Relaxed structures: ZrRu2Sn

In ZrRu2Sn, every Zr atom was replaced by Ti or Hf. Each began in the structure of ZrRu2Sn, and the atoms and the lattice relaxed within its symmetry.

ZrRu2Sn (Fm-3m), relaxed in LDA (GPAW):
{"group": "Fm-3m", "cell": {"a": 6.341}, "sites": [["Ru", "8c", 0.25, 0.25, 0.25], ["Sn", "4b", 0, 0, 0.5], ["Zr", "4a", 0, 0, 0]]}

ZrRu2Sn (Fm-3m), relaxed in optPBE-vdW (VASP):
{"group": "Fm-3m", "cell": {"a": 6.489}, "sites": [["Ru", "8c", 0.25, 0.25, 0.25], ["Sn", "4b", 0, 0, 0.5], ["Zr", "4a", 0, 0, 0]]}

ZrRu2Sn (Fm-3m), relaxed in SCAN (VASP):
{"group": "Fm-3m", "cell": {"a": 6.408}, "sites": [["Ru", "8c", 0.25, 0.25, 0.25], ["Sn", "4b", 0, 0, 0.5], ["Zr", "4a", 0, 0, 0]]}

TiRu2Sn (Fm-3m), relaxed in LDA (GPAW):
{"group": "Fm-3m", "cell": {"a": 6.17}, "sites": [["Ru", "8c", 0.25, 0.25, 0.25], ["Sn", "4b", 0, 0, 0.5], ["Ti", "4a", 0, 0, 0]]}

TiRu2Sn (Fm-3m), relaxed in optPBE-vdW (VASP):
{"group": "Fm-3m", "cell": {"a": 6.31}, "sites": [["Ru", "8c", 0.25, 0.25, 0.25], ["Sn", "4b", 0, 0, 0.5], ["Ti", "4a", 0, 0, 0]]}

TiRu2Sn (Fm-3m), relaxed in SCAN (VASP):
{"group": "Fm-3m", "cell": {"a": 6.219}, "sites": [["Ru", "8c", 0.25, 0.25, 0.25], ["Sn", "4b", 0, 0, 0.5], ["Ti", "4a", 0, 0, 0]]}

HfRu2Sn (Fm-3m), relaxed in r2SCAN (VASP):
{"group": "Fm-3m", "cell": {"a": 6.4}, "sites": [["Hf", "4a", 0, 0, 0], ["Ru", "8c", 0.25, 0.25, 0.25], ["Sn", "4b", 0, 0, 0.5]]}

HfRu2Sn (Fm-3m), relaxed in LDA (GPAW):
{"group": "Fm-3m", "cell": {"a": 6.318}, "sites": [["Hf", "4a", 0, 0, 0], ["Ru", "8c", 0.25, 0.25, 0.25], ["Sn", "4b", 0, 0, 0.5]]}

HfRu2Sn (Fm-3m), relaxed in optPBE-vdW (VASP):
{"group": "Fm-3m", "cell": {"a": 6.458}, "sites": [["Hf", "4a", 0, 0, 0], ["Ru", "8c", 0.25, 0.25, 0.25], ["Sn", "4b", 0, 0, 0.5]]}

HfRu2Sn (Fm-3m), relaxed in SCAN (VASP):
{"group": "Fm-3m", "cell": {"a": 6.36}, "sites": [["Hf", "4a", 0, 0, 0], ["Ru", "8c", 0.25, 0.25, 0.25], ["Sn", "4b", 0, 0, 0.5]]}

TiRu2Sn (Fm-3m), held on the lattice of ZrRu2Sn, relaxed in r2SCAN (VASP):
{"group": "Fm-3m", "cell": {"a": 6.439}, "sites": [["Ru", "8c", 0.25, 0.25, 0.25], ["Sn", "4b", 0, 0, 0.5], ["Ti", "4a", 0, 0, 0]]}

TiRu2Sn (Fm-3m), held on the lattice of ZrRu2Sn, relaxed in PBEsol (VASP):
{"group": "Fm-3m", "cell": {"a": 6.397}, "sites": [["Ru", "8c", 0.25, 0.25, 0.25], ["Sn", "4b", 0, 0, 0.5], ["Ti", "4a", 0, 0, 0]]}

TiRu2Sn (Fm-3m), held on the lattice of ZrRu2Sn, relaxed in LDA (GPAW):
{"group": "Fm-3m", "cell": {"a": 6.341}, "sites": [["Ru", "8c", 0.25, 0.25, 0.25], ["Sn", "4b", 0, 0, 0.5], ["Ti", "4a", 0, 0, 0]]}

TiRu2Sn (Fm-3m), held on the lattice of ZrRu2Sn, relaxed in optPBE-vdW (VASP):
{"group": "Fm-3m", "cell": {"a": 6.489}, "sites": [["Ru", "8c", 0.25, 0.25, 0.25], ["Sn", "4b", 0, 0, 0.5], ["Ti", "4a", 0, 0, 0]]}

TiRu2Sn (Fm-3m), held on the lattice of ZrRu2Sn, relaxed in SCAN (VASP):
{"group": "Fm-3m", "cell": {"a": 6.408}, "sites": [["Ru", "8c", 0.25, 0.25, 0.25], ["Sn", "4b", 0, 0, 0.5], ["Ti", "4a", 0, 0, 0]]}
